Tetragonal La7Mn2Al from first principles

The starting structure is that of La7Ni2Zn (P4/mbm), with Ni replaced by Mn, and Zn replaced by Al.

Method
VASP relaxed the atoms and the lattice in PBE, with PBE PAW potentials (Al, Mn_pv, La), a 520 eV cutoff, Gaussian smearing of 0.1 eV and 2×2×7 k-points along the computed cell's own vectors. The spins are collinear and spin–orbit coupling is left out, so no moment has an orbital part. An atom's moment is the part within a sphere round it, so the atoms' moments needn't add up to the cell's. In a test, such moments on V to Ni lay typically 0.2 to 0.4 μB from measured ordered moments. In a test, a search of spin orders like the one below ended with antiparallel spins for three in four known antiferromagnets, and with parallel ones for seven in eight ferromagnets.

Computing times, on virtual CPUs of a shared Intel Xeon server
Method | k-points | Work | Runs | Total CPU time
PBE (VASP) | 2×2×7 | 1 cell of 20 atoms, relaxed | 6 | 14 h
A total includes any relaxation, mostly from another method's geometry, and further runs for band edges, spin states, other properties or references, whose cells and meshes can differ.

The PBE formation energy is against the pure elements, each relaxed by the same method, and has no fitted corrections. In a test on known compounds, such values lay typically 0.05 eV per atom from measured enthalpies, and over 0.18 in one case of ten.

Structure
The crystal is tetragonal (P4/mbm). Its 20-atom cell in fractional coordinates:
a, b, c = 12.416, 12.416, 3.977 Å; α, β, γ = 90°, 90°, 90°
Al 0.5 0.5 0
Al 0 0 0
Mn 0.1282 0.6282 0
Mn 0.8718 0.3718 0
Mn 0.3718 0.1282 0
Mn 0.6282 0.8718 0
La 0 0.5 0.5
La 0.5 0 0.5
La 0.3225 0.8225 0
La 0.6775 0.1775 0
La 0.1775 0.3225 0
La 0.8225 0.6775 0
La 0.5617 0.7021 0.5
La 0.4383 0.2979 0.5
La 0.9383 0.2021 0.5
La 0.0617 0.7979 0.5
La 0.7021 0.4383 0.5
La 0.2979 0.5617 0.5
La 0.2021 0.0617 0.5
La 0.7979 0.9383 0.5

Spin moments in μB, in the same order of atoms:
PBE: 0.01 0.01 2.97 2.97 2.97 2.97 −0.18 −0.18 −0.12 −0.12 −0.12 −0.12 −0.11 −0.11 −0.11 −0.11 −0.11 −0.11 −0.11 −0.11

Results
Net spin moment of the 20-atom cell: PBE gives 8.95 μB
Formation energy: PBE gives 0.077 eV/atom
Volume: PBE gives 30.65 Å³ per atom

In PBE the state given has parallel spins, and no gap or one of under 0.1 eV. Its spins started with sizes of 4 μB on Mn. The crystal was first relaxed from a start with parallel spins, and two other patterns of signs were then tried at that geometry. The first state is the one given. The nearest other had antiparallel spins that cancel, and lay 1 meV per atom of Mn above it. So small a difference leaves the true order open. The relaxation kept the symmetry of the atoms and their starting spins. Any distortions of under 0.02 Å were then averaged out.

As the formation energy is positive, the crystal is unstable against its elements in this method.